Relaxed structures: PdTl2

Films of PdTl2 with (101) faces were cut to different thicknesses. Each has the bulk's composition, and bare surfaces. The in-plane lattice was held at the bulk's, and all atoms relaxed.

PdTl2 (I4/mcm), relaxed in r2SCAN:
{"group": "I4/mcm", "cell": {"a": 6.79, "c": 5.866}, "sites": [["Pd", "4a", 0, 0, 0.25], ["Tl", "8h", 0.1671, 0.3329, 0.5]]}

PdTl2 (I4/mcm), relaxed in PBEsol:
{"group": "I4/mcm", "cell": {"a": 6.735, "c": 5.734}, "sites": [["Pd", "4a", 0, 0, 0.25], ["Tl", "8h", 0.166, 0.334, 0.5]]}

The (101) surface of PdTl2 (I4/mcm), 4.4 Å film, relaxed in r2SCAN:
6
Lattice="5.626 -0.0168 0 -1.5126 5.4189 0 0 0 15.916" pbc="T T F"
Tl 0.378 2.357 6.166
Tl 3.539 0.08 7.245
Pd -0.788 5.139 7.17
Tl 3.574 3.038 8.671
Pd 0.763 3.414 8.746
Tl 1.109 0.778 9.75

The (101) surface of PdTl2 (I4/mcm), 4.4 Å film, relaxed in PBEsol:
6
Lattice="5.5589 -0.0001 0 -1.4788 5.3586 0 0 0 15.916" pbc="T T F"
Tl 0.314 2.335 6.246
Pd -0.76 5.039 7.109
Tl 3.502 0.084 7.228
Tl 3.536 3.023 8.688
Pd 0.76 3.426 8.807
Tl 1.165 0.772 9.67

The (101) surface of PdTl2 (I4/mcm), 6.5 Å film, relaxed in r2SCAN:
9
Lattice="5.626 -0.0168 0 -1.5126 5.4189 0 0 0 18.0991" pbc="T T F"
Tl 0.502 2.384 6.32
Tl 3.484 0.097 7.036
Pd -0.808 5.093 7.16
Tl 3.566 2.933 8.438
Pd 0.747 3.719 9.05
Tl 0.752 0.808 9.661
Pd 2.485 2.585 10.939
Tl 2.154 5.376 11.063
Tl -0.475 3.127 11.779

The (101) surface of PdTl2 (I4/mcm), 6.5 Å film, relaxed in PBEsol:
9
Lattice="5.5589 -0.0001 0 -1.4788 5.3586 0 0 0 18.0991" pbc="T T F"
Tl 0.508 2.353 6.408
Tl 3.472 0.11 7.067
Pd -0.757 5.004 7.134
Tl 3.516 2.918 8.463
Pd 0.747 3.68 9.05
Tl 0.754 0.788 9.636
Pd 2.424 2.582 10.966
Tl 2.14 5.357 11.032
Tl -0.468 3.097 11.691

The (101) surface of PdTl2 (I4/mcm), 8.7 Å film, relaxed in r2SCAN:
12
Lattice="5.626 -0.0168 0 -1.5126 5.4189 0 0 0 20.2822" pbc="T T F"
Tl 0.392 2.377 6.31
Tl 3.467 0.026 6.993
Pd -0.825 5.033 7.074
Tl 3.497 2.936 8.517
Pd 0.648 3.728 9.155
Tl 0.758 0.873 9.503
Tl 2.216 5.397 10.78
Pd 2.327 2.542 11.127
Tl -0.522 3.334 11.765
Pd 3.799 1.237 13.208
Tl 1.02 0.825 13.289
Tl 2.582 3.892 13.972

The (101) surface of PdTl2 (I4/mcm), 8.7 Å film, relaxed in PBEsol:
12
Lattice="5.5589 -0.0001 0 -1.4788 5.3586 0 0 0 20.2822" pbc="T T F"
Tl 0.442 2.349 6.404
Tl 3.464 0.062 7.057
Pd -0.765 4.957 7.086
Tl 3.475 2.921 8.558
Pd 0.674 3.682 9.144
Tl 0.757 0.848 9.515
Tl 3.679 0.007 10.768
Pd 2.283 2.531 11.138
Tl -0.518 3.292 11.724
Tl 0.972 0.793 13.225
Pd 3.722 1.257 13.197
Tl 2.515 3.865 13.878

The (101) surface of PdTl2 (I4/mcm), 10.9 Å film, relaxed in r2SCAN:
15
Lattice="5.626 -0.0168 0 -1.5126 5.4189 0 0 0 22.4653" pbc="T T F"
Tl 0.381 2.371 6.342
Tl 3.487 0.073 6.982
Pd -0.794 5.008 7.063
Tl 3.486 2.982 8.558
Pd 0.721 3.764 9.114
Tl 0.794 0.907 9.458
Tl 3.747 0.051 10.834
Pd 2.264 2.599 11.233
Tl -0.587 3.351 11.631
Tl 1.024 0.732 13.007
Pd 3.797 1.421 13.351
Tl 2.308 3.879 13.908
Pd 5.399 0.292 15.402
Tl -0.497 3.106 15.483
Tl 2.544 0.724 16.124

The (101) surface of PdTl2 (I4/mcm), 10.9 Å film, relaxed in PBEsol:
15
Lattice="5.5589 -0.0001 0 -1.4788 5.3586 0 0 0 22.4653" pbc="T T F"
Tl 0.425 2.329 6.442
Tl 3.473 0.089 7.069
Pd -0.749 4.927 7.095
Tl 3.471 2.947 8.606
Pd 0.732 3.71 9.135
Tl 0.791 0.876 9.491
Tl 3.7 0.065 10.837
Pd 2.246 2.58 11.233
Tl -0.566 3.313 11.629
Tl 0.989 0.725 12.974
Pd 3.738 1.421 13.33
Tl 2.274 3.859 13.86
Pd 5.305 0.318 15.371
Tl -0.482 3.101 15.397
Tl 2.488 0.758 16.023
